Relaxed structures: Co7GeSi

In Co7GeSi, every Co atom was replaced by Cu or Au. Each began in the structure of Co7GeSi, and the atoms and the lattice relaxed within its symmetry.

Au7GeSi (P3m1), unstable to distortion according to a learned potential, relaxed in PBE (Quantum ESPRESSO):
{"group": "P3m1", "cell": {"a": 4.712, "c": 8.418}, "sites": [["Au", "1a", 0, 0, 0.4835], ["Au", "1a", 0, 0, 0.8453], ["Au", "1b", "1/3", "2/3", 0.0012], ["Au", "1b", "1/3", "2/3", 0.3312], ["Au", "1b", "1/3", "2/3", 0.6667], ["Au", "1c", "2/3", "1/3", 0.165], ["Au", "1c", "2/3", "1/3", 0.5083], ["Ge", "1c", "2/3", "1/3", 0.8246], ["Si", "1a", 0, 0, 0.1742]]}

Cu7GeSi (P3m1), held on the lattice of Co7GeSi, relaxed in PBE (Quantum ESPRESSO):
{"group": "P3m1", "cell": {"a": 3.972, "c": 7.343}, "sites": [["Cu", "1a", 0, 0, 0.5432], ["Cu", "1a", 0, 0, 0.8905], ["Cu", "1b", "1/3", "2/3", 0.0025], ["Cu", "1b", "1/3", "2/3", 0.33], ["Cu", "1b", "1/3", "2/3", 0.6654], ["Cu", "1c", "2/3", "1/3", 0.1196], ["Cu", "1c", "2/3", "1/3", 0.4489], ["Ge", "1c", "2/3", "1/3", 0.7777], ["Si", "1a", 0, 0, 0.2221]]}
